Relaxed structures from a DFT study of B on Zr's site in ZrO2 (P42/nmc)

They can include metastable forms and reference structures, such as a clean host or a free molecule. Learned potentials proposed many of the starting structures, and made any amorphous part.

A periodic cell (BO96Zr47, atomic moments summing to 0.9 μB), relaxed in r2SCAN:
144
Lattice="0 -7.2017 10.4544 7.2017 -10.8025 0 7.2017 10.8025 0" pbc="T T T"
O 8.118 -6.179 0.192
O 4.509 -2.682 0.246
O 4.495 4.547 0.249
O 4.532 -6.298 0.288
O 8.111 -2.627 0.28
O 11.752 -2.629 0.297
O 4.445 0.937 0.342
O 8.093 0.931 0.265
O 11.781 0.937 0.279
O 8.094 4.498 0.286
O 8.094 8.093 0.253
O 0.963 0.949 0.413
Zr 8.098 -7.944 1.196
Zr 4.498 -4.476 1.3
Zr 11.696 -4.451 1.27
Zr 8.109 -4.416 1.297
Zr 0.942 -0.908 1.297
Zr 4.449 -0.892 1.291
Zr 8.064 -0.829 1.346
Zr 4.422 2.78 1.278
Zr 8.079 6.313 1.316
Zr 11.736 -0.83 1.361
Zr 8.041 2.694 1.35
Zr 11.714 2.697 1.35
O 9.84 -7.866 2.227
O 2.711 -1.355 2.164
O 2.688 -4.536 2.336
O 6.315 -4.501 2.321
O 9.913 -4.314 2.269
O 9.891 -0.825 2.309
O 9.881 2.701 2.31
O 6.266 6.272 2.344
O 6.426 -8.265 2.37
O 6.202 -0.763 2.372
O 13.603 -0.674 2.385
O 6.179 2.581 2.358
O 4.537 -6.365 2.885
O 8.094 -6.23 2.86
O 0.821 -2.756 2.875
O 4.55 -2.789 2.902
O 8.066 -2.614 2.881
O 11.747 -2.578 2.884
O 8.043 0.918 2.901
O 11.676 0.939 2.906
O 8.05 4.437 2.894
O 4.471 4.512 2.89
O 4.08 0.848 3.142
O 8.682 -10.072 3.192
Zr 9.885 -6.583 3.947
Zr 2.691 -6.281 3.934
Zr 6.319 -6.272 3.895
Zr 9.908 -2.779 3.933
Zr 6.311 -2.71 3.912
Zr 13.488 -2.738 3.93
Zr 2.685 -2.608 3.875
B 2.793 0.905 3.946
Zr 6.11 0.881 3.93
Zr 9.843 0.89 3.895
Zr 6.263 4.485 3.907
Zr 6.295 -9.9 3.994
O 2.583 -0.418 4.693
O 9.942 -8.586 4.756
O 6.215 -8.007 4.948
O 9.895 -4.598 4.875
O 2.674 -4.47 4.902
O 9.925 -0.901 4.941
O 9.921 2.693 4.937
O 6.213 -11.791 4.961
O 6.312 -4.496 4.97
O 13.487 -4.527 4.972
O 6.372 -0.973 4.975
O 6.334 2.729 4.951
O 4.577 -9.902 5.487
O 8.22 -6.412 5.476
O 11.588 -6.412 5.489
O 4.427 -6.248 5.512
O 11.62 -2.764 5.503
O 8.199 -2.744 5.499
O 1.011 -2.625 5.456
O 4.346 -2.603 5.472
O 8.126 0.896 5.502
O 8.152 4.519 5.522
O 7.653 -9.892 5.648
O 4.855 0.853 5.648
Zr 8.072 -11.664 6.525
Zr 4.5 -8.082 6.498
Zr 11.698 -4.57 6.509
Zr 0.927 -4.466 6.516
Zr 4.497 -4.456 6.515
Zr 8.146 -4.55 6.51
Zr 8.159 -0.909 6.492
Zr 11.703 -0.925 6.499
Zr 8.123 2.69 6.514
Zr 8.059 -8.162 6.567
Zr 11.761 -8.177 6.56
Zr 4.627 -0.9 6.612
O 9.923 -11.704 7.435
O 9.914 -8.125 7.509
O 2.711 -8.04 7.542
O 6.322 -4.49 7.536
O 9.921 -4.546 7.549
O 13.499 -4.485 7.538
O 2.715 -4.434 7.534
O 6.285 -11.704 7.583
O 6.284 -8.061 7.596
O 6.395 -0.914 7.62
O 9.916 -0.881 7.569
O 6.335 2.728 7.599
O 8.095 -13.476 8.067
O 4.5 -9.871 8.086
O 8.114 -9.893 8.148
O 8.108 -6.295 8.108
O 11.725 -6.304 8.118
O 4.507 -6.235 8.135
O 4.553 -2.666 8.098
O 8.149 -2.747 8.114
O 11.693 -2.7 8.105
O 8.13 0.942 8.1
O 0.911 -6.226 8.164
O 4.532 0.893 8.162
Zr 6.293 -13.445 9.115
Zr 2.718 -9.899 9.127
Zr 2.712 -6.271 9.146
Zr 6.308 -6.269 9.146
Zr 9.914 -6.259 9.132
Zr 2.711 -2.636 9.075
Zr 6.278 -9.861 9.151
Zr 9.92 -9.817 9.16
Zr 13.51 -6.267 9.165
Zr 6.362 -2.686 9.152
Zr 9.925 -2.694 9.165
Zr 6.355 0.936 9.181
O 9.947 -11.64 10.108
O 2.687 -8.078 10.131
O 2.685 -4.431 10.116
O 6.368 -15.246 10.169
O 6.284 -11.654 10.174
O 6.278 -8.062 10.2
O 13.576 -8.066 10.208
O 9.939 -8.04 10.172
O 6.29 -4.48 10.189
O 9.942 -4.495 10.178
O 6.312 -0.885 10.194
O 9.917 -0.892 10.181

A periodic cell (BO96Zr47, charge +2, atomic moments summing to 0.8 μB), relaxed in r2SCAN:
144
Lattice="0 -7.2017 10.4544 7.2017 -10.8025 0 7.2017 10.8025 0" pbc="T T T"
O 4.543 -6.372 0.241
O 8.152 -6.312 0.224
O 4.505 -2.835 0.181
O 11.703 -2.677 0.241
O 11.736 0.893 0.231
O 4.465 4.555 0.183
O 8.102 8.022 0.198
O 8.057 -2.674 0.285
O 8.013 0.882 0.27
O 8.015 4.42 0.273
O 0.986 0.84 0.354
O 4.383 0.848 0.468
Zr 8.104 -4.509 1.214
Zr 4.468 -1.073 1.201
Zr 0.914 -1.031 1.234
Zr 4.502 2.772 1.179
Zr 8.065 -8.119 1.271
Zr 4.521 -4.598 1.311
Zr 11.683 -4.463 1.252
Zr 11.731 -0.887 1.307
Zr 8.04 2.64 1.348
Zr 11.666 2.655 1.311
Zr 8.055 6.237 1.275
Zr 8.032 -0.889 1.351
O 2.688 -1.243 2.181
O 6.268 -8.092 2.302
O 6.365 -4.597 2.321
O 2.67 -4.501 2.33
O 9.876 -4.447 2.315
O 9.9 -0.928 2.291
O 9.881 2.714 2.335
O 6.245 6.241 2.318
O 13.585 -0.786 2.363
O 6.125 -0.661 2.424
O 2.832 2.416 2.409
O 6.145 2.418 2.399
O 8.166 -6.425 2.824
O 0.819 -2.795 2.819
O 4.572 -2.805 2.795
O 11.721 -2.653 2.844
O 11.697 0.893 2.848
O 4.461 4.459 2.8
O 4.481 -6.274 2.889
O 8.026 -2.582 2.881
O 8.164 0.88 2.881
O 8.023 4.414 2.877
O 8.191 -9.567 3.099
B 9.447 -9.084 3.565
Zr 2.695 -2.767 3.775
O 3.164 0.422 3.803
Zr 2.672 -6.319 3.941
Zr 6.328 -6.288 3.862
Zr 9.905 -6.257 3.913
Zr 6.277 -2.707 3.929
Zr 9.881 -2.682 3.895
Zr 13.476 -2.687 3.886
Zr 9.958 0.905 3.9
Zr 6.242 4.542 3.907
Zr 6.315 -9.887 3.974
Zr 6.452 0.903 4.064
O 2.686 -0.525 4.62
O 9.585 -8.239 4.717
O 6.21 -8.025 4.928
O 2.691 -4.496 4.912
O 9.919 -4.504 4.917
O 13.503 -4.476 4.947
O 9.884 -0.882 4.943
O 6.227 -11.76 4.963
O 6.221 -4.476 4.953
O 6.368 -0.98 5.021
O 9.855 2.679 4.951
O 6.395 2.795 4.978
O 11.616 -6.366 5.441
O 1.07 -2.581 5.406
O 4.346 -2.606 5.412
O 4.508 -9.894 5.46
O 4.404 -6.276 5.54
O 8.087 -6.267 5.455
O 8.166 -2.74 5.484
O 11.641 -2.718 5.478
O 4.788 0.926 5.5
O 8.037 0.898 5.485
O 8.16 4.564 5.517
O 7.708 -9.896 5.637
Zr 4.524 -8.086 6.531
Zr 8.079 -8.097 6.487
Zr 11.808 -8.136 6.534
Zr 8.098 -4.509 6.54
Zr 11.715 -4.505 6.522
Zr 0.952 -4.406 6.48
Zr 4.486 -4.446 6.495
Zr 4.608 -0.864 6.544
Zr 8.136 -0.934 6.528
Zr 11.705 -0.899 6.488
Zr 8.152 2.763 6.536
Zr 8.011 -11.651 6.56
O 9.914 -11.649 7.349
O 9.927 -8.118 7.436
O 2.731 -8.095 7.547
O 9.905 -4.551 7.549
O 13.545 -4.511 7.526
O 6.255 -11.737 7.604
O 6.299 -8.077 7.59
O 2.702 -4.451 7.557
O 6.296 -4.483 7.56
O 6.352 -0.914 7.61
O 9.933 -0.939 7.564
O 6.34 2.691 7.596
O 4.515 -2.663 8.047
O 8.102 -13.468 8.054
O 4.513 -9.913 8.056
O 8.103 -9.925 8.137
O 0.933 -6.341 8.14
O 8.104 -6.317 8.099
O 11.742 -6.307 8.083
O 11.708 -2.793 8.093
O 8.12 -2.719 8.101
O 4.532 0.885 8.088
O 8.137 0.875 8.065
O 4.507 -6.277 8.19
Zr 6.315 -13.548 9.123
Zr 2.725 -10 9.097
Zr 6.293 -9.942 9.133
Zr 9.919 -9.864 9.096
Zr 6.33 -6.349 9.147
Zr 9.932 -6.308 9.102
Zr 13.534 -6.337 9.136
Zr 9.919 -2.763 9.134
Zr 2.705 -2.716 9.086
Zr 6.31 -2.718 9.124
Zr 6.351 0.876 9.123
Zr 2.716 -6.348 9.19
O 9.877 -11.674 10.08
O 2.732 -8.188 10.107
O 9.887 -8.085 10.128
O 6.427 -15.347 10.165
O 6.337 -11.75 10.174
O 6.225 -8.143 10.206
O 13.542 -8.132 10.19
O 2.718 -4.485 10.184
O 6.193 -4.525 10.193
O 9.871 -4.549 10.19
O 9.877 -0.996 10.183
O 6.295 -0.912 10.18

A periodic cell (BO40Zr19, charge -1), relaxed in r2SCAN:
60
Lattice="3.6008 7.2017 -5.2272 3.6008 7.2017 5.2272 7.2017 -3.6008 -5.2272" pbc="T T T"
O 9.847 2.593 -8.141
O 8.102 4.49 -7.619
Zr 9.972 4.512 -6.55
Zr 6.347 4.492 -6.549
O 9.88 2.641 -5.53
O 6.3 2.738 -5.52
O 6.297 6.277 -5.54
O 9.824 6.354 -5.5
O 13.45 9.914 -5.503
O 8.02 0.87 -5
O 8.102 4.487 -4.963
O 11.868 7.961 -5.002
O 4.324 4.475 -4.94
O 7.988 8.121 -4.78
Zr 11.668 9.815 -3.997
Zr 8.106 10.014 -3.961
Zr 8.065 -0.956 -3.883
Zr 4.479 2.749 -3.861
Zr 8.086 2.661 -3.942
Zr 11.565 6.243 -3.901
Zr 8.004 6.265 -3.904
Zr 4.437 6.368 -3.938
O 2.619 2.659 -2.963
O 6.205 6.011 -2.984
O 6.299 10.145 -3.018
O 6.258 -0.821 -2.87
O 6.321 2.707 -2.905
O 9.893 2.67 -2.902
O 9.815 6.395 -2.869
O 9.872 9.781 -2.906
O 4.347 8.093 -2.551
O 11.651 8.07 -2.404
O 8.094 0.897 -2.338
O 4.478 0.97 -2.262
O 4.45 4.363 -2.28
O 8.12 4.506 -2.346
O 8.152 11.675 -2.325
O 7.917 8.039 -1.974
Zr 6.308 0.922 -1.351
Zr 2.61 4.508 -1.39
Zr 2.678 0.931 -1.3
Zr 9.871 4.438 -1.312
Zr 6.298 4.677 -1.324
Zr 9.889 8.073 -1.283
Zr 6.339 11.432 -1.319
B 7.186 8.078 -0.719
O 6.552 6.734 -0.376
O 6.575 9.446 -0.421
O 6.338 2.658 -0.284
O 2.796 2.767 -0.332
O 9.905 6.206 -0.252
O 0.986 0.907 0.178
O 7.959 4.502 0.253
O 4.783 4.646 0.285
O 4.222 8.116 0.29
O 8.309 8.092 0.373
Zr 8.071 6.24 1.324
Zr 4.443 6.395 1.318
O 6.281 6.355 2.315
O 4.45 8.12 2.854

A periodic cell (BO40Zr19, charge -1), relaxed in r2SCAN:
60
Lattice="3.6008 7.2017 -5.2272 3.6008 7.2017 5.2272 7.2017 -3.6008 -5.2272" pbc="T T T"
O 10.09 5.947 -8.079
O 9.976 2.868 -8.028
O 8.06 4.448 -7.545
Zr 6.323 4.479 -6.483
Zr 9.946 4.486 -6.417
O 6.442 6.304 -5.6
O 6.391 2.73 -5.455
O 9.82 6.37 -5.51
O 9.91 2.623 -5.424
O 13.507 9.879 -5.384
O 4.573 4.516 -4.985
O 8.033 0.861 -4.916
O 8.267 4.469 -4.939
O 11.652 8.139 -4.899
O 8.088 8.179 -4.848
Zr 8.239 -0.899 -3.883
Zr 4.468 2.722 -3.94
Zr 8.109 2.689 -3.859
Zr 4.536 6.295 -3.873
Zr 8.166 6.323 -3.934
Zr 11.777 6.333 -3.898
Zr 8.11 10.04 -3.928
Zr 11.692 9.93 -3.826
O 6.356 5.768 -3.138
O 9.912 6.502 -2.856
O 6.37 10.2 -2.898
O 2.729 2.584 -2.788
O 9.934 2.643 -2.823
O 6.305 2.752 -2.814
O 9.806 9.706 -2.803
O 4.425 4.456 -2.351
O 4.614 0.777 -2.258
O 8.069 0.896 -2.288
O 8.223 4.433 -2.29
O 5.118 7.85 -2.258
O 11.775 8.163 -2.306
O 8.204 11.769 -2.341
O 7.66 7.81 -2.173
B 6.362 7.432 -1.704
Zr 6.334 4.529 -1.357
Zr 2.767 0.915 -1.305
Zr 2.7 4.51 -1.275
Zr 6.346 11.611 -1.259
Zr 6.347 1.004 -1.187
Zr 9.942 4.413 -1.234
Zr 9.802 8.05 -1.232
O 6.312 6.518 -0.634
O 2.748 2.742 -0.224
O 6.322 2.754 -0.185
O 9.928 6.214 -0.244
O 6.315 9.997 -0.068
O 1.009 0.877 0.323
O 8.028 4.53 0.315
O 4.649 4.591 0.25
O 8.429 8.105 0.417
O 4.222 8.162 0.379
Zr 4.486 6.374 1.328
Zr 8.267 6.299 1.368
O 6.358 6.424 2.15
O 4.503 8.09 2.944

A periodic cell (BO40Zr19, charge -1), relaxed in r2SCAN:
60
Lattice="3.6008 7.2017 -5.2272 3.6008 7.2017 5.2272 7.2017 -3.6008 -5.2272" pbc="T T T"
O 9.849 2.62 -8.168
O 8.111 4.48 -7.68
Zr 6.374 4.511 -6.604
Zr 9.978 4.517 -6.583
O 9.889 2.644 -5.551
O 6.302 6.277 -5.564
O 6.351 2.783 -5.549
O 9.826 6.372 -5.51
O 13.44 9.943 -5.531
O 8.033 0.878 -5.026
O 4.297 4.483 -4.98
O 8.137 4.504 -5.013
O 11.887 7.976 -5.033
O 7.972 8.131 -4.779
Zr 8.099 2.678 -3.978
Zr 11.664 9.851 -4.016
Zr 8.094 10.035 -3.982
Zr 8.061 -0.954 -3.902
Zr 4.463 2.741 -3.9
Zr 8.013 6.263 -3.942
Zr 11.556 6.274 -3.922
Zr 4.454 6.356 -3.944
O 2.608 2.666 -2.985
O 6.227 5.997 -3
O 6.288 10.193 -3.032
O 6.265 -0.839 -2.87
O 9.924 2.615 -2.923
O 6.32 2.824 -2.906
O 9.805 6.425 -2.876
O 9.864 9.794 -2.93
O 4.38 8.096 -2.555
O 8.064 0.952 -2.379
O 8.162 4.491 -2.411
O 11.642 8.095 -2.429
O 8.172 11.691 -2.363
O 4.487 1.012 -2.255
O 4.424 4.394 -2.327
O 7.89 8.086 -1.99
Zr 6.309 0.901 -1.362
Zr 2.591 4.521 -1.422
Zr 6.303 4.546 -1.412
Zr 6.337 11.545 -1.372
Zr 2.678 0.94 -1.313
Zr 9.881 4.466 -1.336
Zr 9.87 8.101 -1.271
B 7.034 8.123 -0.859
O 2.812 2.784 -0.355
O 6.554 6.853 -0.371
O 6.586 9.436 -0.433
O 6.345 2.639 -0.301
O 9.931 6.202 -0.27
O 1.003 0.907 0.169
O 7.934 4.537 0.191
O 4.833 4.655 0.243
O 4.2 8.135 0.28
O 8.531 8.125 0.464
Zr 8.084 6.294 1.262
Zr 4.477 6.403 1.271
O 6.303 6.378 2.288
O 4.449 8.125 2.832

A periodic cell (BO40Zr19, charge +3), relaxed in r2SCAN:
60
Lattice="3.6008 7.2017 -5.2272 3.6008 7.2017 5.2272 7.2017 -3.6008 -5.2272" pbc="T T T"
O 9.863 2.604 -8.171
O 8.136 4.528 -7.634
Zr 6.329 4.517 -6.677
Zr 9.941 4.615 -6.4
O 6.185 6.222 -5.56
O 9.914 2.688 -5.499
O 13.48 10.093 -5.483
O 6.312 2.882 -5.423
O 9.821 6.482 -5.371
O 11.925 8.042 -5.085
O 7.995 0.992 -5.019
O 8.199 4.573 -5.02
O 7.858 8.165 -4.881
Zr 8.107 -0.831 -4.035
Zr 8.171 2.787 -3.968
Zr 4.403 6.246 -4.024
Zr 8.079 6.347 -3.972
Zr 8.198 9.99 -4.014
Zr 11.707 9.944 -3.933
Zr 4.63 2.699 -3.834
Zr 11.569 6.401 -3.76
O 2.738 2.706 -3.004
O 6.269 6.435 -2.92
O 6.41 2.723 -2.783
O 9.96 2.801 -2.849
O 9.915 9.878 -2.842
O 6.438 -0.95 -2.743
O 9.749 6.533 -2.738
O 6.319 9.781 -2.577
O 8.232 0.897 -2.507
O 4.574 4.532 -2.459
O 8.109 11.735 -2.507
O 8.099 4.585 -2.427
O 11.695 8.111 -2.363
O 4.592 0.906 -2.26
O 8.007 8.262 -2.296
O 4.517 7.759 -2.197
B 5.732 7.193 -1.81
O 6.769 8.667 -1.734
Zr 6.482 0.901 -1.371
Zr 2.743 4.569 -1.43
Zr 6.355 11.987 -1.399
Zr 2.701 0.947 -1.259
Zr 6.337 4.47 -1.291
Zr 9.85 4.651 -1.342
Zr 9.926 8.21 -1.158
O 5.984 6.521 -0.603
O 6.325 2.63 -0.194
O 2.673 2.849 -0.209
O 9.979 6.307 -0.124
O 4.632 4.537 0.155
O 7.927 4.638 0.23
O 7.748 11.561 0.157
O 1.029 0.924 0.362
O 8.326 8.146 0.362
O 4.242 8.268 0.397
Zr 4.544 6.397 1.168
Zr 8.229 6.383 1.405
O 6.316 6.442 2.223
O 4.461 8.345 2.987

A periodic cell (BO96Zr47, charge +3), relaxed in r2SCAN:
144
Lattice="0 -7.2017 10.4544 7.2017 -10.8025 0 7.2017 10.8025 0" pbc="T T T"
O 8.093 -6.247 0.209
O 4.481 4.564 0.226
O 4.527 -6.324 0.297
O 4.494 -2.719 0.271
O 11.691 -2.666 0.263
O 8.075 -2.642 0.294
O 4.487 0.92 0.311
O 8.051 0.933 0.275
O 11.744 0.924 0.252
O 8.082 4.493 0.282
O 8.111 8.064 0.252
O 0.913 0.904 0.355
Zr 8.03 -8.025 1.204
Zr 4.606 2.788 1.227
Zr 4.513 -4.525 1.314
Zr 8.072 -4.443 1.257
Zr 11.718 -4.438 1.289
Zr 0.769 -0.948 1.273
Zr 4.5 -0.93 1.267
Zr 11.664 -0.876 1.29
Zr 8.033 -0.839 1.342
Zr 8.142 2.706 1.342
Zr 11.729 2.684 1.348
Zr 8.119 6.287 1.328
O 13.416 -1.009 2.33
O 9.881 -0.904 2.329
O 2.689 -0.805 2.348
O 6.372 -8.245 2.405
O 2.728 -4.51 2.407
O 6.317 -4.514 2.365
O 9.861 -4.512 2.351
O 6.218 -0.683 2.396
O 6.322 2.677 2.369
O 9.93 2.73 2.376
O 6.302 6.301 2.351
O 9.87 -8.273 2.67
O 8.133 -6.376 2.78
O 4.476 4.469 2.803
O 4.553 -6.342 2.913
O 11.652 -2.763 2.894
O 0.906 -2.704 2.864
O 4.507 -2.665 2.865
O 8.04 -2.619 2.892
O 8.136 0.928 2.913
O 11.695 0.894 2.886
O 4.406 1.064 2.904
O 8.111 4.507 2.903
O 8.127 -10.322 3.071
B 2.135 -0.081 3.466
O 3.17 1.44 3.512
Zr 6.356 -6.294 3.899
Zr 9.904 -6.073 3.858
Zr 2.697 -2.782 3.928
Zr 13.473 -2.711 3.92
Zr 9.867 -2.598 3.923
Zr 9.927 0.93 3.913
Zr 6.304 4.504 3.871
Zr 6.293 -9.867 4.035
Zr 2.728 -6.298 3.976
Zr 6.278 -2.711 3.96
Zr 6.352 0.925 4.05
O 2.391 -0.753 4.665
O 6.281 -11.729 4.963
O 6.222 -8.002 5.022
O 13.362 -4.567 4.97
O 2.695 -4.491 5.015
O 6.329 -4.529 4.984
O 9.894 -4.401 4.955
O 6.328 -0.933 4.996
O 9.868 -0.844 4.989
O 9.889 2.687 5.003
O 6.311 2.801 5.01
O 8.298 -6.397 5.414
O 11.403 -6.436 5.431
O 4.539 -9.884 5.508
O 4.407 -6.259 5.547
O 0.874 -2.722 5.48
O 8.097 -2.705 5.52
O 11.687 -2.685 5.515
O 4.406 -2.634 5.48
O 4.692 0.925 5.548
O 8.008 0.933 5.522
O 8.14 4.542 5.526
O 7.851 -9.804 5.596
Zr 8.068 -11.655 6.472
Zr 4.454 -8.073 6.549
Zr 8.104 -4.511 6.544
Zr 11.69 -4.521 6.508
Zr 7.96 -8.091 6.637
Zr 11.826 -8.127 6.597
Zr 0.911 -4.473 6.585
Zr 4.473 -4.463 6.586
Zr 8.126 -0.897 6.551
Zr 11.711 -0.901 6.554
Zr 4.581 -0.839 6.558
Zr 8.139 2.748 6.556
O 9.895 -8.164 7.332
O 9.904 -11.64 7.431
O 6.292 -11.699 7.596
O 2.698 -8.052 7.625
O 6.306 -4.486 7.581
O 9.898 -4.544 7.571
O 13.485 -4.5 7.584
O 2.693 -4.434 7.649
O 6.331 -0.891 7.624
O 9.911 -0.921 7.602
O 6.37 2.738 7.646
O 6.209 -8.047 7.678
O 8.098 -13.466 8.091
O 4.482 -9.905 8.114
O 8.061 -9.852 8.15
O 8.074 -6.312 8.109
O 11.718 -6.326 8.086
O 4.508 -2.664 8.102
O 8.117 -2.725 8.116
O 11.695 -2.73 8.113
O 4.537 0.934 8.13
O 8.129 0.893 8.107
O 0.917 -6.241 8.17
O 4.471 -6.21 8.162
Zr 6.305 -13.467 9.116
Zr 9.896 -9.866 9.094
Zr 9.906 -6.248 9.113
Zr 2.699 -2.675 9.134
Zr 6.31 -2.663 9.141
Zr 2.702 -9.92 9.166
Zr 6.267 -9.892 9.171
Zr 2.7 -6.294 9.227
Zr 6.269 -6.289 9.185
Zr 13.508 -6.284 9.159
Zr 9.909 -2.698 9.16
Zr 6.346 0.896 9.168
O 9.873 -11.65 10.135
O 9.897 -8.059 10.094
O 6.378 -15.272 10.226
O 6.29 -11.688 10.205
O 2.713 -8.114 10.214
O 13.554 -8.091 10.206
O 6.217 -4.461 10.215
O 9.904 -4.507 10.213
O 6.291 -0.886 10.218
O 9.917 -0.923 10.229
O 6.249 -8.094 10.254
O 2.693 -4.448 10.327

A periodic cell (BO40Zr19, charge +3), relaxed in r2SCAN:
60
Lattice="3.6008 7.2017 -5.2272 3.6008 7.2017 5.2272 7.2017 -3.6008 -5.2272" pbc="T T T"
O 9.906 2.799 -8.136
O 10.042 6.134 -8.001
O 8.034 4.531 -7.673
Zr 6.288 4.461 -6.564
Zr 9.962 4.486 -6.476
O 6.335 6.271 -5.572
O 9.923 2.619 -5.504
O 13.485 10 -5.487
O 6.282 2.739 -5.419
O 9.837 6.381 -5.439
O 4.426 4.539 -5.093
O 8.174 4.457 -5.075
O 8.056 0.919 -5.029
O 11.912 8.018 -5.022
O 8.017 8.145 -4.906
Zr 8.129 6.243 -4.089
Zr 4.429 6.343 -4.035
Zr 8.088 10.006 -4.011
Zr 8.199 -0.842 -3.94
Zr 8.17 2.717 -3.905
Zr 4.568 2.83 -3.91
Zr 11.697 9.836 -3.948
Zr 11.619 6.305 -3.842
O 2.765 2.726 -2.954
O 6.359 10.127 -2.956
O 9.954 2.672 -2.864
O 6.442 6.585 -2.891
O 6.344 2.786 -2.827
O 9.744 6.617 -2.791
O 9.794 9.679 -2.818
O 8.163 4.543 -2.459
O 4.595 4.591 -2.521
O 8.213 11.781 -2.487
O 4.626 0.885 -2.442
O 8.092 0.952 -2.421
O 11.793 8.155 -2.406
O 4.679 7.867 -2.16
B 5.78 7.132 -1.76
Zr 2.736 0.931 -1.362
Zr 2.818 4.521 -1.413
Zr 6.359 11.754 -1.436
Zr 6.368 0.89 -1.328
Zr 6.393 4.401 -1.324
Zr 9.876 4.587 -1.268
Zr 10.099 8.138 -1.236
O 7.121 8.66 -1.009
O 5.938 6.399 -0.605
O 2.721 2.763 -0.343
O 6.486 9.759 -0.337
O 6.406 2.632 -0.226
O 9.862 6.346 -0.13
O 8.046 8.112 -0.019
O 4.609 4.478 0.11
O 7.966 4.571 0.197
O 0.967 0.953 0.314
O 4.149 8.165 0.421
Zr 4.519 6.313 1.19
Zr 8.216 6.218 1.433
O 6.315 6.534 2.169
O 4.452 8.339 2.977

A periodic cell (BO96Zr47, charge +3), relaxed in r2SCAN:
144
Lattice="0 -7.2017 10.4544 7.2017 -10.8025 0 7.2017 10.8025 0" pbc="T T T"
O 8.144 -6.255 0.218
O 4.49 -2.785 0.212
O 11.745 -2.649 0.184
O 11.736 0.898 0.242
O 4.485 4.596 0.196
O 8.116 8.081 0.215
O 4.491 -6.341 0.269
O 8.017 -2.66 0.306
O 0.964 0.939 0.346
O 8.025 0.893 0.278
O 8.066 4.478 0.279
O 4.413 0.925 0.471
Zr 4.518 -1.001 1.199
Zr 0.846 -0.917 1.235
Zr 4.46 2.851 1.233
Zr 8.168 -8.004 1.276
Zr 4.492 -4.56 1.304
Zr 8.06 -4.47 1.279
Zr 11.727 -4.425 1.28
Zr 8.055 -0.882 1.343
Zr 11.694 -0.887 1.3
Zr 8.064 2.681 1.341
Zr 11.766 2.663 1.338
Zr 8.102 6.298 1.256
O 9.916 -7.899 2.296
O 9.88 -4.476 2.303
O 9.902 -0.903 2.329
O 13.49 -0.898 2.32
O 9.921 2.72 2.335
O 6.344 6.371 2.33
O 6.415 -8.244 2.38
O 2.679 -4.567 2.377
O 6.273 -4.451 2.355
O 2.823 -0.639 2.394
O 6.156 -0.639 2.42
O 6.147 2.446 2.416
O 8.055 -6.241 2.843
O 4.467 -2.68 2.827
O 11.694 -2.708 2.84
O 0.968 -2.611 2.804
O 4.558 4.575 2.828
O 4.538 -6.36 2.89
O 8.019 -2.576 2.905
O 8.18 0.918 2.881
O 11.722 0.904 2.863
O 8.024 4.364 2.895
O 8.249 -10.199 3.112
B 2.141 -0.127 3.516
Zr 9.899 -6.265 3.824
Zr 2.679 -6.386 3.913
Zr 6.305 -6.306 3.932
Zr 2.694 -2.859 3.929
Zr 6.25 -2.714 3.947
Zr 9.883 -2.68 3.899
Zr 13.531 -2.717 3.857
Zr 9.984 0.884 3.905
Zr 6.344 -9.9 3.995
Zr 6.49 0.917 4.003
Zr 6.271 4.495 3.97
O 3.497 1.461 4.247
O 2.327 -0.839 4.678
O 6.278 -11.775 4.942
O 10.059 -8.243 4.928
O 9.848 -4.473 4.907
O 6.24 -8.05 4.985
O 2.683 -4.583 4.965
O 6.284 -4.519 4.98
O 13.467 -4.507 4.952
O 6.229 -0.902 5.034
O 9.855 -0.887 4.965
O 6.235 2.715 5.042
O 9.891 2.651 4.986
O 4.402 0.9 5.241
O 4.531 -9.921 5.468
O 8.248 -6.388 5.459
O 4.451 -6.312 5.544
O 11.621 -6.271 5.47
O 0.911 -2.767 5.451
O 4.377 -2.693 5.452
O 8.058 -2.713 5.507
O 11.649 -2.697 5.457
O 8.022 0.905 5.483
O 8.096 4.483 5.511
O 7.774 -9.884 5.643
Zr 8.051 -11.729 6.468
Zr 4.497 -8.132 6.541
Zr 8.128 -4.544 6.516
Zr 11.702 -4.461 6.503
Zr 8.141 -0.936 6.541
Zr 11.717 -0.917 6.528
Zr 8.025 -8.145 6.588
Zr 11.748 -7.983 6.621
Zr 0.908 -4.519 6.551
Zr 4.493 -4.54 6.568
Zr 4.574 -0.986 6.603
Zr 8.135 2.711 6.578
O 9.897 -11.687 7.418
O 9.891 -8.07 7.536
O 6.283 -11.686 7.588
O 2.719 -8.064 7.607
O 6.266 -8.059 7.631
O 6.309 -4.474 7.578
O 9.915 -4.533 7.561
O 13.49 -4.529 7.574
O 2.702 -4.418 7.564
O 6.342 -0.896 7.615
O 9.923 -0.884 7.576
O 6.34 2.729 7.624
O 4.538 0.912 7.967
O 8.077 -13.474 8.069
O 4.505 -9.881 8.079
O 11.716 -6.358 8.098
O 8.075 -6.275 8.116
O 8.135 -2.694 8.107
O 11.701 -2.715 8.088
O 4.526 -2.615 8.059
O 8.124 0.913 8.076
O 8.109 -9.864 8.16
O 0.931 -6.27 8.153
O 4.492 -6.215 8.202
Zr 6.299 -13.503 9.126
Zr 2.715 -9.945 9.122
Zr 6.299 -9.925 9.148
Zr 9.937 -9.85 9.087
Zr 9.888 -6.301 9.133
Zr 6.339 -2.687 9.143
Zr 2.685 -2.65 9.091
Zr 6.334 0.911 9.128
Zr 2.707 -6.304 9.222
Zr 6.312 -6.277 9.185
Zr 13.523 -6.266 9.164
Zr 9.915 -2.745 9.163
O 9.891 -11.625 10.104
O 6.333 -15.277 10.204
O 6.299 -11.73 10.196
O 2.72 -8.144 10.219
O 6.204 -8.103 10.226
O 9.864 -8.089 10.178
O 13.613 -8.082 10.193
O 6.25 -4.47 10.22
O 9.858 -4.533 10.198
O 2.725 -4.442 10.151
O 6.321 -0.883 10.185
O 9.885 -0.938 10.192
